Relaxed structures: Pb2SnTiO6

Biaxial strain was applied to Pb2SnTiO6 in the (001) plane. Positive strain is tensile. Indices refer to the conventional cell of the ordered crystal (Pmm2). On the tetragonal axes of the simpler crystal in which Ti and Sn aren't told apart, (001) is of the type {001}. The atoms and the rest of the lattice relaxed, so that the only stress is the imposed one.

Pb2SnTiO6 (Pmm2), -1.6% biaxial strain in the (001) plane, relaxed in PBE (VASP):
{"group": "Pmm2", "cell": {"a": 3.813, "b": 7.623, "c": 5.101}, "sites": [["O", "1a", 0, 0, 0.5335], ["O", "1b", 0, 0.5, 0.5142], ["O", "1c", 0.5, 0, 0.0003], ["O", "1d", 0.5, 0.5, 0.0582], ["O", "2h", 0.5, 0.2546, 0.5234], ["Pb", "2g", 0, 0.2515, 0.8408], ["Sn", "1c", 0.5, 0, 0.3851], ["Ti", "1d", 0.5, 0.5, 0.3998]]}

Pb2SnTiO6 (Pmm2), -0.8% biaxial strain in the (001) plane, relaxed in PBE (VASP):
{"group": "Pmm2", "cell": {"a": 3.844, "b": 7.685, "c": 5.032}, "sites": [["O", "1a", 0, 0, 0.5326], ["O", "1b", 0, 0.5, 0.5147], ["O", "1c", 0.5, 0, 0.9974], ["O", "1d", 0.5, 0.5, 0.0563], ["O", "2h", 0.5, 0.2546, 0.5226], ["Pb", "2g", 0, 0.2513, 0.842], ["Sn", "1c", 0.5, 0, 0.3876], ["Ti", "1d", 0.5, 0.5, 0.4018]]}

Pb2SnTiO6 (Pmm2), +0.8% biaxial strain in the (001) plane, relaxed in PBE (VASP):
{"group": "Pmm2", "cell": {"a": 3.906, "b": 7.809, "c": 4.871}, "sites": [["O", "1a", 0, 0, 0.5306], ["O", "1b", 0, 0.5, 0.5154], ["O", "1c", 0.5, 0, 0.9903], ["O", "1d", 0.5, 0.5, 0.05], ["O", "2h", 0.5, 0.2549, 0.5206], ["Pb", "2g", 0, 0.2512, 0.846], ["Sn", "1c", 0.5, 0, 0.3943], ["Ti", "1d", 0.5, 0.5, 0.4059]]}

Pb2SnTiO6 (Pmm2), +1.6% biaxial strain in the (001) plane, relaxed in PBE (VASP):
{"group": "Pmm2", "cell": {"a": 3.937, "b": 7.871, "c": 4.745}, "sites": [["O", "1a", 0, 0, 0.5292], ["O", "1b", 0, 0.5, 0.5146], ["O", "1c", 0.5, 0, 0.9845], ["O", "1d", 0.5, 0.5, 0.0428], ["O", "2h", 0.5, 0.2554, 0.5187], ["Pb", "2g", 0, 0.2517, 0.851], ["Sn", "1c", 0.5, 0, 0.4007], ["Ti", "1d", 0.5, 0.5, 0.4083]]}

Pb2SnTiO6 (Pmm2), +1.6% biaxial strain in the (001) plane, other dimensions held, relaxed in PBE (VASP):
{"group": "Pmm2", "cell": {"a": 3.937, "b": 7.871, "c": 4.958}, "sites": [["O", "1a", 0, 0, 0.5292], ["O", "1b", 0, 0.5, 0.5176], ["O", "1c", 0.5, 0, 0.9954], ["O", "1d", 0.5, 0.5, 0.0599], ["O", "2h", 0.5, 0.254, 0.5213], ["Pb", "2g", 0, 0.25, 0.8375], ["Sn", "1c", 0.5, 0, 0.3921], ["Ti", "1d", 0.5, 0.5, 0.4077]]}
